Relaxed structures: KLaRu2O6

In KLaRu2O6, every La atom was replaced by Sc, Ce, Gd or Bi. Each began in the structure of KLaRu2O6, and the atoms and the lattice relaxed within its symmetry.

KGdRu2O6 (P4/mmm), held on the lattice of KLaRu2O6, spin-polarized, relaxed in PBEsol (VASP):
{"group": "P4/mmm", "cell": {"a": 3.95, "c": 7.64}, "sites": [["Gd", "1d", 0.5, 0.5, 0.5], ["K", "1c", 0.5, 0.5, 0], ["O", "1a", 0, 0, 0], ["O", "1b", 0, 0, 0.5], ["O", "4i", 0, 0.5, 0.2874], ["Ru", "2g", 0, 0, 0.246]]}
